Relaxed structures: HfSeTe

In HfSeTe, every Hf atom was replaced by Ti or Zr. Each began in the structure of HfSeTe, and the atoms and the lattice relaxed within its symmetry.

HfSeTe (F-43m), relaxed in r2SCAN (VASP):
{"group": "F-43m", "cell": {"a": 11.198}, "sites": [["Hf", "16e", 0.1202, 0.1202, 0.1202], ["Se", "16e", 0.119, 0.119, 0.881], ["Te", "16e", 0.1218, 0.1218, 0.3782]]}

HfSeTe (F-43m), relaxed in LDA (Quantum ESPRESSO):
{"group": "F-43m", "cell": {"a": 10.84}, "sites": [["Hf", "16e", 0.1203, 0.1203, 0.1203], ["Se", "16e", 0.1231, 0.1231, 0.8769], ["Te", "16e", 0.1176, 0.1176, 0.3824]]}

TiSeTe (F-43m), relaxed in r2SCAN (VASP):
{"group": "F-43m", "cell": {"a": 10.747}, "sites": [["Se", "16e", 0.1206, 0.1206, 0.8794], ["Te", "16e", 0.1233, 0.1233, 0.3767], ["Ti", "16e", 0.1175, 0.1175, 0.1175]]}

TiSeTe (F-43m), relaxed in PBEsol (VASP):
{"group": "F-43m", "cell": {"a": 10.486}, "sites": [["Se", "16e", 0.1258, 0.1258, 0.1258], ["Te", "16e", 0.1298, 0.1298, 0.6298], ["Ti", "16e", 0.133, 0.133, 0.367]]}

TiSeTe (F-43m), relaxed in LDA (Quantum ESPRESSO):
{"group": "F-43m", "cell": {"a": 10.375}, "sites": [["Se", "16e", 0.1249, 0.1249, 0.8751], ["Te", "16e", 0.1197, 0.1197, 0.3803], ["Ti", "16e", 0.1168, 0.1168, 0.1168]]}

ZrSeTe (F-43m), relaxed in r2SCAN (VASP) (doubtful: two programs disagree under PBEsol):
{"group": "F-43m", "cell": {"a": 11.285}, "sites": [["Se", "16e", 0.1193, 0.1193, 0.8807], ["Te", "16e", 0.1212, 0.1212, 0.3788], ["Zr", "16e", 0.1204, 0.1204, 0.1204]]}

ZrSeTe (F-43m), relaxed in PBEsol (VASP) (doubtful: two programs disagree under PBEsol):
{"group": "F-43m", "cell": {"a": 11.017}, "sites": [["Se", "16e", 0.1274, 0.1274, 0.1274], ["Te", "16e", 0.1324, 0.1324, 0.6324], ["Zr", "16e", 0.1295, 0.1295, 0.3705]]}

ZrSeTe (F-43m), relaxed in LDA (Quantum ESPRESSO):
{"group": "F-43m", "cell": {"a": 10.893}, "sites": [["Se", "16e", 0.1236, 0.1236, 0.8764], ["Te", "16e", 0.1168, 0.1168, 0.3832], ["Zr", "16e", 0.1205, 0.1205, 0.1205]]}

TiSeTe (F-43m), held on the lattice of HfSeTe, relaxed in r2SCAN (VASP):
{"group": "F-43m", "cell": {"a": 11.197}, "sites": [["Se", "16e", 0.1146, 0.1146, 0.8854], ["Te", "16e", 0.1292, 0.1292, 0.3708], ["Ti", "16e", 0.1166, 0.1166, 0.1166]]}

TiSeTe (F-43m), held on the lattice of HfSeTe, relaxed in PBEsol (VASP):
{"group": "F-43m", "cell": {"a": 10.966}, "sites": [["Se", "16e", 0.1173, 0.1173, 0.8827], ["Te", "16e", 0.1269, 0.1269, 0.3731], ["Ti", "16e", 0.1159, 0.1159, 0.1159]]}

TiSeTe (F-43m), held on the lattice of HfSeTe, relaxed in LDA (Quantum ESPRESSO):
{"group": "F-43m", "cell": {"a": 10.836}, "sites": [["Se", "16e", 0.118, 0.118, 0.882], ["Te", "16e", 0.126, 0.126, 0.374], ["Ti", "16e", 0.1158, 0.1158, 0.1158]]}
